Relaxed structures: ZrSiC2

In ZrSiC2, every Si atom was replaced by V or Ge. Each began in the structure of ZrSiC2, and the atoms and the lattice relaxed within its symmetry.

ZrSiC2 (R3m), relaxed in r2SCAN (VASP):
{"group": "R3m", "cell": {"a": 3.309, "c": 16.903}, "sites": [["C", "3a", 0, 0, 0.0093], ["C", "3a", 0, 0, 0.4883], ["Si", "3a", 0, 0, 0.3765], ["Zr", "3a", 0, 0, 0.8759]]}

ZrVC2 (R3m), relaxed in PBEsol (Quantum ESPRESSO):
{"group": "R3m", "cell": {"a": 3.369, "c": 16.422}, "sites": [["C", "3a", 0, 0, 0.0125], ["C", "3a", 0, 0, 0.4881], ["V", "3a", 0, 0, 0.3737], ["Zr", "3a", 0, 0, 0.8757]]}

ZrGeC2 (R3m), relaxed in PBEsol (Quantum ESPRESSO):
{"group": "R3m", "cell": {"a": 3.375, "c": 17.125}, "sites": [["C", "3a", 0, 0, 0.0058], ["C", "3a", 0, 0, 0.4925], ["Ge", "3a", 0, 0, 0.3758], ["Zr", "3a", 0, 0, 0.8759]]}

ZrVC2 (R3m), held on the lattice of ZrSiC2, relaxed in r2SCAN (VASP):
{"group": "R3m", "cell": {"a": 3.309, "c": 16.904}, "sites": [["C", "3a", 0, 0, 0.0104], ["C", "3a", 0, 0, 0.4875], ["V", "3a", 0, 0, 0.3754], ["Zr", "3a", 0, 0, 0.8767]]}

ZrVC2 (R3m), held on the lattice of ZrSiC2, relaxed in PBEsol (Quantum ESPRESSO):
{"group": "R3m", "cell": {"a": 3.284, "c": 16.869}, "sites": [["C", "3a", 0, 0, 0.5131], ["C", "3a", 0, 0, 0.9892], ["V", "3a", 0, 0, 0.6251], ["Zr", "3a", 0, 0, 0.1226]]}
